Computed properties of Ca2AuGe2 (C2/m)

The starting structure is a calculated one from the Alexandria database (agm002259773).

How was it computed?
The geometry is from r2SCAN (our DFT code, 500 eV cutoff) under symmetry constraints. Values from PBEsol (our DFT code) and the machine-learned potential PET-MAD-S 1.6 follow a separate relaxation.

Computing times, on virtual CPUs of a shared AMD EPYC server
Method | k-points | One run
r2SCAN (our DFT code) | 8×8×3 | 1.8 min on 1 CPU
r2SCAN (GPAW) | 8×8×3 | not given
PBEsol (our DFT code) | 8×8×3 | 59 s on 1 CPU
r2SCAN+SOC (our DFT code) | 8×8×3 | 71 s on 4 CPUs
HSE06 (our DFT code) | 8×8×3 | 1.7 min on 8 CPUs
PET-MAD-S 1.6 | n/a | under 1 s on 1 CPU
One run is the wall time to compute the 10-atom cell from scratch, at fixed geometry with those k-points, plus any analysis of its bands, orbitals and charges, which differs between methods.

The density of states is a broadened average over interpolated bands, and can be 20% or more from the value at the Fermi level itself.

Where are the atoms?
data_Ca2AuGe2
_symmetry_space_group_name_H-M 'C2/m'
_symmetry_Int_Tables_number 12
_cell_length_a 10.733
_cell_length_b 4.458
_cell_length_c 10.778
_cell_angle_alpha 90
_cell_angle_beta 118.54
_cell_angle_gamma 90
loop_
_atom_site_label
_atom_site_fract_x
_atom_site_fract_y
_atom_site_fract_z
Ca1 0.0245 0 0.3322
Ca2 0.19 0 0.1079
Ge1 0.3677 0 0.4417
Ge2 0.4818 0 0.1084
Au1 0.2658 0 0.6644

What does the calculation predict?
Formation energy (eV/atom): r2SCAN gives −0.767, PBEsol gives −0.737, PET-MAD-S 1.6 gives −0.751
Volume per atom (Å³): r2SCAN gives 22.65, PBEsol gives 22.00, PET-MAD-S 1.6 gives 22.82
Bulk modulus (GPa): PBEsol gives 64, PET-MAD-S 1.6 gives 56
Density of states at E_F (states/eV per atom): r2SCAN gives 0.29, PBEsol gives 0.31
Shear modulus (GPa): PBEsol gives 41, PET-MAD-S 1.6 gives 34
Debye temperature from elasticity (K): PBEsol gives 299, PET-MAD-S 1.6 gives 275
Highest phonon at Γ (cm⁻¹): PBEsol gives 227, PET-MAD-S 1.6 gives 220

It has no band gap in r2SCAN. It has none in HSE06 either.

What is known of its stability?
At 0 K, PBEsol finds no imaginary vibration at the zone centre.